Trigonal Cu2GaAl2 from first principles

Cu2GaAl2 was modelled from Pd2GaAl2 (P-3m1) by replacing Pd by Cu.

How was it computed?
We optimised the atoms and lattice with plane-wave r2SCAN in our DFT code, keeping the symmetry. For comparison we relaxed it with the hybrid HSE06 (our DFT code).

Computing times, on virtual CPUs of a shared AMD EPYC server
Method | k-points | One run
r2SCAN (our DFT code) | 10×10×7 | 35 s on 1 CPU
r2SCAN+D3(BJ) (our DFT code) | 10×10×7 | 20 s on 1 CPU
TM (VASP) | 10×10×7 | not given
HSE06 (our DFT code) | 8×8×6 | 52 s on 2 CPUs
One run is the wall time to compute the 5-atom cell from scratch, at fixed geometry with those k-points, plus any analysis of its bands, orbitals and charges, which differs between methods.

The plasma energy is the unscreened one, from the bands' slopes on the Fermi surface, which was sampled on a fine grid of its own, and not on the k-mesh. It is not the plasmon's energy, which is shifted by transitions between bands. Among metals that have been measured, Drude fits to optical data mostly come within 10% of such values for simple and noble metals. They are up to about 40% lower for transition metals and their compounds, and lower still for strongly correlated ones. The mean over directions is a root mean square. The resistivity is only the part that phonons cause in a perfect, ordered crystal, by the Boltzmann equation with harmonic phonons and no thermal expansion. In tests, half of 74 compounds measured 1.1 to 2 times r2SCAN's value, or 1.2 to 2.1 times PBEsol's, in part from their defects. A quarter measured more, carbides often several times as much, and a few about a third less than was computed. The mean over directions is the inverse of the mean conductivity, and is near a polycrystal's value. HSE06 tends to make a metal's bands too wide and its moments too large, so a GGA is often nearer to measurement.

Where are the atoms?
{"space_group": "P-3m1 (No. 164)", "abc_angstrom": [4.092, 4.092, 5.031], "angles": [90, 90, 120], "sites": [["Al", "2d", 0.6667, 0.3333, 0.3506], ["Ga", "1a", 0, 0, 0], ["Cu", "2d", 0.3333, 0.6667, 0.1626]]}

What does the calculation predict?
Property | r2SCAN | HSE06
Formation energy (eV/atom) | −0.138 | −0.126
Volume per atom (Å³) | 14.59 | 14.93
Resistivity from phonons at 300 K (mean over directions), in μΩ cm | 8.63 | n/a
Drude plasma energy (mean over directions), in eV | 6.72 | n/a

It has no band gap in r2SCAN. It has none in HSE06 either.

What is known of its stability?
At 0 K, r2SCAN finds no imaginary vibration in a supercell of 160 atoms.